Computed properties of Zn4Te3S (Cm)

Zn4Te3S was derived from CdTe (P63mc) by replacing 25% of the Te by S in an ordered pattern, then replacing Cd by Zn.

The geometry is from r2SCAN (VASP, 450 eV cutoff) under symmetry constraints. Single-point runs followed with the hybrid HSE06@PBE (GPAW). Values from PBEsol (Quantum ESPRESSO) follow a separate relaxation.

Computing times, on virtual CPUs of a shared server
Method | k-points | One run
r2SCAN (VASP) | 6×4×6 | not given
r2SCAN (GPAW) | 6×4×6 | 11 min on 8 CPUs
PBEsol (Quantum ESPRESSO) | 6×4×6 | not given
r2SCAN+rVV10 (VASP) | 6×4×6 | not given
HSE06@PBE (GPAW) | 4×2×4 | 9.7 min on 2 CPUs
One run is the wall time to compute the 8-atom cell from scratch, at fixed geometry with those k-points, plus any analysis of its bands, orbitals and charges, which differs between methods.

Spin-orbit coupling is left out of the properties listed below, though the crystal holds Te. The formation energy's elemental references include the S8 molecule.

Property | r2SCAN | HSE06@PBE | PBEsol
Band gap (eV) | 1.13 | 1.47 | 0.61
Formation energy (eV/atom) | −0.615 | n/a | −0.445
Volume per atom (Å³) | 26.19 | n/a | 25.64
Harmonic-mean electron mass (m_e) | 0.170 | n/a | 0.117
Harmonic-mean hole mass (m_e) | 0.29 | n/a | 0.23

In r2SCAN the gap is direct; the valence edge is mainly Te p.

At 0 K, the machine-learned potential PET-OMat-S+D3(BJ) finds no imaginary vibration in a supercell of 16 atoms.

The crystal is monoclinic (Cm). Its primitive cell in fractional coordinates:
a, b, c = 4.199, 7.243, 8.065 Å; α, β, γ = 116.75°, 105.09°, 90°
Zn 0.4848 0.8206 0.9696
Zn 0.0009 0.3333 0.0018
Zn 0.2522 0.8962 0.5044
Zn 0.7603 0.4461 0.5205
S 0.312 0.6466 0.624
Te 0.8125 0.1426 0.6251
Te 0.059 0.7303 0.118
Te 0.5683 0.2344 0.1366